Relaxed structures: Li2AuSn

In Li2AuSn, every Li atom was replaced by Na, Mg, Sc or Ag. Each began in the structure of Li2AuSn, and the atoms and the lattice relaxed within its symmetry.

Li2AuSn (F-43m), relaxed in LAK (VASP):
{"group": "F-43m", "cell": {"a": 6.572}, "sites": [["Au", "4c", 0.25, 0.25, 0.25], ["Li", "4b", 0, 0, 0.5], ["Li", "4d", 0.25, 0.25, 0.75], ["Sn", "4a", 0, 0, 0]]}

Mg2AuSn (F-43m), unstable to distortion according to a learned potential, relaxed in PBEsol (VASP):
{"group": "F-43m", "cell": {"a": 6.883}, "sites": [["Au", "4c", 0.25, 0.25, 0.25], ["Mg", "4b", 0, 0, 0.5], ["Mg", "4d", 0.25, 0.25, 0.75], ["Sn", "4a", 0, 0, 0]]}

Sc2AuSn (F-43m), unstable to distortion according to a learned potential, relaxed in PBEsol (VASP):
{"group": "F-43m", "cell": {"a": 6.889}, "sites": [["Au", "4c", 0.25, 0.25, 0.25], ["Sc", "4b", 0, 0, 0.5], ["Sc", "4d", 0.25, 0.25, 0.75], ["Sn", "4a", 0, 0, 0]]}

Ag2AuSn (F-43m), unstable to distortion according to a learned potential, relaxed in LDA (GPAW):
{"group": "F-43m", "cell": {"a": 6.591}, "sites": [["Ag", "4b", 0, 0, 0.5], ["Ag", "4d", 0.25, 0.25, 0.75], ["Au", "4c", 0.25, 0.25, 0.25], ["Sn", "4a", 0, 0, 0]]}

Ag2AuSn (F-43m), unstable to distortion according to a learned potential, relaxed in LAK (VASP):
{"group": "F-43m", "cell": {"a": 6.953}, "sites": [["Ag", "4b", 0, 0, 0.5], ["Ag", "4d", 0.25, 0.25, 0.75], ["Au", "4c", 0.25, 0.25, 0.25], ["Sn", "4a", 0, 0, 0]]}

Ag2AuSn (F-43m), held on the lattice of Li2AuSn, relaxed in r2SCAN (VASP):
{"group": "F-43m", "cell": {"a": 6.475}, "sites": [["Ag", "4b", 0, 0, 0.5], ["Ag", "4d", 0.25, 0.25, 0.75], ["Au", "4c", 0.25, 0.25, 0.25], ["Sn", "4a", 0, 0, 0]]}

Ag2AuSn (F-43m), held on the lattice of Li2AuSn, relaxed in PBEsol (VASP):
{"group": "F-43m", "cell": {"a": 6.437}, "sites": [["Ag", "4b", 0, 0, 0.5], ["Ag", "4d", 0.25, 0.25, 0.75], ["Au", "4c", 0.25, 0.25, 0.25], ["Sn", "4a", 0, 0, 0]]}
